Relaxed structures: InGa3Te2Se2

A uniaxial stress strained InGa3Te2Se2 along [010]. Positive strain is tensile. Indices refer to the conventional cell of the ordered crystal (Cm). On the hexagonal axes of the simpler crystal in which Ga and In aren't told apart, [010] is of the type <11-20>. The atoms and the rest of the lattice relaxed, so that the only stress is the imposed one.

InGa3Te2Se2 (Cm), relaxed in HSE06+D3 (VASP):
{"group": "Cm", "cell": {"a": 17.272, "b": 3.979, "c": 6.9, "beta": 97.97}, "sites": [["Ga", "2a", 0.0712, 0, 0.0306], ["Ga", "2a", 0.416, 0, 0.4681], ["Ga", "2a", 0.4262, 0.5, 0.9781], ["In", "2a", 0.0672, 0.5, 0.5172], ["Se", "2a", 0.3559, 0.5, 0.2786], ["Se", "2a", 0.3622, 0, 0.7907], ["Te", "2a", 0.1472, 0.5, 0.8943], ["Te", "2a", 0.156, 0, 0.3766]]}

InGa3Te2Se2 (Cm), relaxed in rev-vdW-DF2 (VASP):
{"group": "Cm", "cell": {"a": 16.832, "b": 4.017, "c": 6.968, "beta": 98.14}, "sites": [["Ga", "2a", 0.0743, 0, 0.0308], ["Ga", "2a", 0.4128, 0, 0.4682], ["Ga", "2a", 0.4248, 0.5, 0.9774], ["In", "2a", 0.0685, 0.5, 0.5175], ["Se", "2a", 0.3505, 0.5, 0.2766], ["Se", "2a", 0.3566, 0, 0.7904], ["Te", "2a", 0.1531, 0.5, 0.8944], ["Te", "2a", 0.1615, 0, 0.3786]]}

InGa3Te2Se2 (Cm), relaxed in r2SCAN+D3(BJ) (VASP):
{"group": "Cm", "cell": {"a": 16.939, "b": 3.975, "c": 6.899, "beta": 98.05}, "sites": [["Ga", "2a", 0.0729, 0, 0.0311], ["Ga", "2a", 0.4139, 0, 0.4682], ["Ga", "2a", 0.426, 0.5, 0.9783], ["In", "2a", 0.0672, 0.5, 0.5165], ["Se", "2a", 0.3532, 0.5, 0.2773], ["Se", "2a", 0.3598, 0, 0.7912], ["Te", "2a", 0.15, 0.5, 0.8935], ["Te", "2a", 0.159, 0, 0.3779]]}

InGa3Te2Se2 (Cm), -1% uniaxial strain along [010], relaxed in HSE06+D3 (VASP):
{"group": "Cm", "cell": {"a": 17.288, "b": 3.939, "c": 6.913, "beta": 98.17}, "sites": [["Ga", "2a", 0.0712, 0, 0.0322], ["Ga", "2a", 0.416, 0, 0.4675], ["Ga", "2a", 0.4263, 0.5, 0.9774], ["In", "2a", 0.0671, 0.5, 0.5189], ["Se", "2a", 0.3556, 0.5, 0.2765], ["Se", "2a", 0.3619, 0, 0.7889], ["Te", "2a", 0.1476, 0.5, 0.8951], ["Te", "2a", 0.1564, 0, 0.3776]]}

InGa3Te2Se2 (Cm), -1% uniaxial strain along [010], relaxed in rev-vdW-DF2 (VASP):
{"group": "Cm", "cell": {"a": 16.889, "b": 3.977, "c": 6.984, "beta": 98.36}, "sites": [["Ga", "2a", 0.0741, 0, 0.0325], ["Ga", "2a", 0.4129, 0, 0.4675], ["Ga", "2a", 0.4251, 0.5, 0.9768], ["In", "2a", 0.0682, 0.5, 0.5193], ["Se", "2a", 0.3505, 0.5, 0.2744], ["Se", "2a", 0.3566, 0, 0.7884], ["Te", "2a", 0.1531, 0.5, 0.8953], ["Te", "2a", 0.1615, 0, 0.3797]]}

InGa3Te2Se2 (Cm), -1% uniaxial strain along [010], relaxed in r2SCAN+D3(BJ) (VASP):
{"group": "Cm", "cell": {"a": 16.993, "b": 3.935, "c": 6.915, "beta": 98.21}, "sites": [["Ga", "2a", 0.0728, 0, 0.0326], ["Ga", "2a", 0.4141, 0, 0.4676], ["Ga", "2a", 0.4263, 0.5, 0.9777], ["In", "2a", 0.0669, 0.5, 0.5183], ["Se", "2a", 0.3532, 0.5, 0.2754], ["Se", "2a", 0.3598, 0, 0.7896], ["Te", "2a", 0.15, 0.5, 0.8941], ["Te", "2a", 0.1589, 0, 0.3786]]}

InGa3Te2Se2 (Cm), -2% uniaxial strain along [010], relaxed in HSE06+D3 (VASP):
{"group": "Cm", "cell": {"a": 17.329, "b": 3.899, "c": 6.928, "beta": 98.35}, "sites": [["Ga", "2a", 0.0711, 0, 0.0338], ["Ga", "2a", 0.4161, 0, 0.4668], ["Ga", "2a", 0.4265, 0.5, 0.9768], ["In", "2a", 0.0668, 0.5, 0.5208], ["Se", "2a", 0.3555, 0.5, 0.2745], ["Se", "2a", 0.3618, 0, 0.7871], ["Te", "2a", 0.1478, 0.5, 0.8958], ["Te", "2a", 0.1565, 0, 0.3784]]}

InGa3Te2Se2 (Cm), -2% uniaxial strain along [010], relaxed in rev-vdW-DF2 (VASP):
{"group": "Cm", "cell": {"a": 16.941, "b": 3.937, "c": 6.999, "beta": 98.53}, "sites": [["Ga", "2a", 0.0739, 0, 0.0341], ["Ga", "2a", 0.4132, 0, 0.4669], ["Ga", "2a", 0.4253, 0.5, 0.9762], ["In", "2a", 0.0679, 0.5, 0.5212], ["Se", "2a", 0.3505, 0.5, 0.2724], ["Se", "2a", 0.3565, 0, 0.7866], ["Te", "2a", 0.1532, 0.5, 0.8961], ["Te", "2a", 0.1614, 0, 0.3804]]}

InGa3Te2Se2 (Cm), -2% uniaxial strain along [010], relaxed in r2SCAN+D3(BJ) (VASP):
{"group": "Cm", "cell": {"a": 17.046, "b": 3.896, "c": 6.931, "beta": 98.36}, "sites": [["Ga", "2a", 0.0725, 0, 0.0339], ["Ga", "2a", 0.4144, 0, 0.4675], ["Ga", "2a", 0.4264, 0.5, 0.9773], ["In", "2a", 0.0667, 0.5, 0.5199], ["Se", "2a", 0.3533, 0.5, 0.274], ["Se", "2a", 0.3597, 0, 0.788], ["Te", "2a", 0.1501, 0.5, 0.8946], ["Te", "2a", 0.1589, 0, 0.3789]]}

InGa3Te2Se2 (Cm), -3% uniaxial strain along [010], relaxed in HSE06+D3 (VASP):
{"group": "Cm", "cell": {"a": 17.345, "b": 3.859, "c": 6.941, "beta": 98.56}, "sites": [["Ga", "2a", 0.0733, 0, 0.0238], ["Ga", "2a", 0.084, 0.5, 0.5338], ["Ga", "2a", 0.4288, 0.5, 0.9646], ["In", "2a", 0.4334, 0, 0.4775], ["Se", "2a", 0.1387, 0.5, 0.2148], ["Se", "2a", 0.145, 0, 0.7278], ["Te", "2a", 0.3431, 0.5, 0.6203], ["Te", "2a", 0.3517, 0, 0.1033]]}

InGa3Te2Se2 (Cm), -3% uniaxial strain along [010], relaxed in rev-vdW-DF2 (VASP):
{"group": "Cm", "cell": {"a": 16.993, "b": 3.897, "c": 7.014, "beta": 98.72}, "sites": [["Ga", "2a", 0.0737, 0, 0.0356], ["Ga", "2a", 0.4134, 0, 0.4665], ["Ga", "2a", 0.4256, 0.5, 0.9758], ["In", "2a", 0.0677, 0.5, 0.5229], ["Se", "2a", 0.3505, 0.5, 0.2705], ["Se", "2a", 0.3565, 0, 0.7849], ["Te", "2a", 0.1532, 0.5, 0.8967], ["Te", "2a", 0.1615, 0, 0.3811]]}

InGa3Te2Se2 (Cm), -3% uniaxial strain along [010], relaxed in r2SCAN+D3(BJ) (VASP):
{"group": "Cm", "cell": {"a": 17.091, "b": 3.856, "c": 6.946, "beta": 98.49}, "sites": [["Ga", "2a", 0.0723, 0, 0.0348], ["Ga", "2a", 0.4146, 0, 0.4674], ["Ga", "2a", 0.4266, 0.5, 0.9771], ["In", "2a", 0.0665, 0.5, 0.5214], ["Se", "2a", 0.3533, 0.5, 0.2726], ["Se", "2a", 0.3596, 0, 0.7867], ["Te", "2a", 0.1502, 0.5, 0.8949], ["Te", "2a", 0.1589, 0, 0.3791]]}

InGa3Te2Se2 (Cm), -3% uniaxial strain along [010], other dimensions held, relaxed in HSE06+D3 (VASP):
{"group": "Cm", "cell": {"a": 17.256, "b": 3.859, "c": 6.898, "beta": 97.94}, "sites": [["Ga", "2a", 0.0734, 0, 0.0221], ["Ga", "2a", 0.0844, 0.5, 0.5321], ["Ga", "2a", 0.4285, 0.5, 0.9663], ["In", "2a", 0.4334, 0, 0.4797], ["Se", "2a", 0.1393, 0.5, 0.2113], ["Se", "2a", 0.1456, 0, 0.7246], ["Te", "2a", 0.3424, 0.5, 0.6232], ["Te", "2a", 0.351, 0, 0.1067]]}

InGa3Te2Se2 (Cm), -3% uniaxial strain along [010], other dimensions held, relaxed in rev-vdW-DF2 (VASP):
{"group": "Cm", "cell": {"a": 16.832, "b": 3.897, "c": 6.968, "beta": 98.15}, "sites": [["Ga", "2a", 0.0744, 0, 0.0341], ["Ga", "2a", 0.4126, 0, 0.4677], ["Ga", "2a", 0.4254, 0.5, 0.9768], ["In", "2a", 0.0677, 0.5, 0.5213], ["Se", "2a", 0.3493, 0.5, 0.2729], ["Se", "2a", 0.3553, 0, 0.7879], ["Te", "2a", 0.1547, 0.5, 0.894], ["Te", "2a", 0.1626, 0, 0.3793]]}

InGa3Te2Se2 (Cm), -3% uniaxial strain along [010], other dimensions held, relaxed in r2SCAN+D3(BJ) (VASP):
{"group": "Cm", "cell": {"a": 16.941, "b": 3.856, "c": 6.899, "beta": 98.05}, "sites": [["Ga", "2a", 0.0732, 0, 0.0343], ["Ga", "2a", 0.4136, 0, 0.4678], ["Ga", "2a", 0.4266, 0.5, 0.9779], ["In", "2a", 0.0664, 0.5, 0.52], ["Se", "2a", 0.352, 0.5, 0.2738], ["Se", "2a", 0.3586, 0, 0.789], ["Te", "2a", 0.1516, 0.5, 0.8928], ["Te", "2a", 0.1602, 0, 0.3784]]}
